Hexagonal K3Ni2F9 from first principles

The starting structure is that of Cs3Al2F9 (P63/mmc), with Al replaced by Ni, and Cs replaced by K.

Method
VASP relaxed the atoms and the lattice in PBE+U, with PBE PAW potentials (F, K_sv, Ni_pv), a 520 eV cutoff, Gaussian smearing of 0.05 eV, U = 6.2 eV on Ni d and 5×5×2 k-points along the computed cell's own vectors. r2SCAN was run once at that geometry, with no U, from the same starting spins. The spins are collinear and spin–orbit coupling is left out, so no moment has an orbital part. An atom's moment is the part within a sphere round it, so the atoms' moments needn't add up to the cell's. In a test, such moments on V to Ni lay typically 0.2 to 0.4 μB from measured ordered moments. In a test, a search of spin orders like the one below ended with antiparallel spins for three in four known antiferromagnets, and with parallel ones for seven in eight ferromagnets.

Computing times, on virtual CPUs of a shared server
Method | k-points | Work | Runs | Total CPU time
PBE+U (VASP) | 5×5×2 | 1 cell of 28 atoms, relaxed | 10 | 12 h
r2SCAN (VASP) | 5×5×2 | 1 cell of 28 atoms, fixed geometry | 1 | 2.1 h
A total includes any relaxation, mostly from another method's geometry, and further runs for band edges, spin states, other properties or references, whose cells and meshes can differ.

The PBE+U formation energy is against the pure elements, each relaxed by the same method but with no U on Ni. It includes the fitted corrections of Wang et al. (2021) that the Materials Project uses: −0.462 eV for each F and −2.541 eV for each Ni. In a test on known compounds, such values lay typically 0.05 eV per atom from measured enthalpies, and over 0.18 in one case of ten. It doesn't show whether the crystal is stable against other compounds.

Structure
The crystal is hexagonal (P63/mmc). Its 28-atom cell in POSCAR format:
K3Ni2F9
1.0
5.8496 0 0
-2.9248 5.0659 0
0 0 14.3676
F K Ni
18 6 4
Direct
0.1445 0.289 0.25
0.8555 0.1445 0.75
0.711 0.8555 0.25
0.8555 0.711 0.75
0.1445 0.8555 0.25
0.289 0.1445 0.75
0.3215 0.1608 0.0922
0.1608 0.3215 0.5922
0.8392 0.1608 0.0922
0.6785 0.8392 0.5922
0.8392 0.6785 0.0922
0.1608 0.8392 0.5922
0.8392 0.6785 0.4078
0.6785 0.8392 0.9078
0.8392 0.1608 0.4078
0.1608 0.3215 0.9078
0.3215 0.1608 0.4078
0.1608 0.8392 0.9078
0.3333 0.6667 0.75
0.6667 0.3333 0.25
0.3333 0.6667 0.4386
0.6667 0.3333 0.9386
0.3333 0.6667 0.0614
0.6667 0.3333 0.5614
0 0 0.1524
0 0 0.6524
0 0 0.3476
0 0 0.8476

Spin moments in μB, in the same order of atoms:
PBE+U: 0.14 0.14 0.14 0.14 0.14 0.14 0.15 0.15 0.15 0.15 0.15 0.15 0.15 0.15 0.15 0.15 0.15 0.15 0.00 0.00 0.00 0.00 0.00 0.00 2.29 2.29 2.29 2.29
r2SCAN: 0.01 0.01 0.01 0.01 0.01 0.01 −0.01 −0.01 −0.01 −0.01 −0.01 −0.01 −0.01 −0.01 −0.01 −0.01 −0.01 −0.01 0.00 0.00 0.00 0.00 0.00 0.00 1.01 1.01 1.01 1.01

Results
Property | Method and value
Net spin moment of the 28-atom cell | PBE+U gives 12.00 μB, r2SCAN gives 4.00 μB
Formation energy | PBE+U gives −2.464 eV/atom
Volume | PBE+U gives 15.21 Å³ per atom

In PBE+U the state given has parallel spins, and a gap at the computed k-points. Its spins started with sizes of 1 μB on Ni. The crystal was first relaxed from a start with parallel spins, and two other patterns of signs were then tried at that geometry. The first state is the one given. The nearest other had antiparallel spins that cancel, and lay within 1 meV per atom of Ni of it, above or below. So small a difference leaves the true order open. The relaxation kept the symmetry of the atoms and their starting spins. Any distortions of under 0.02 Å were then averaged out. r2SCAN reached another spin state than PBE+U did.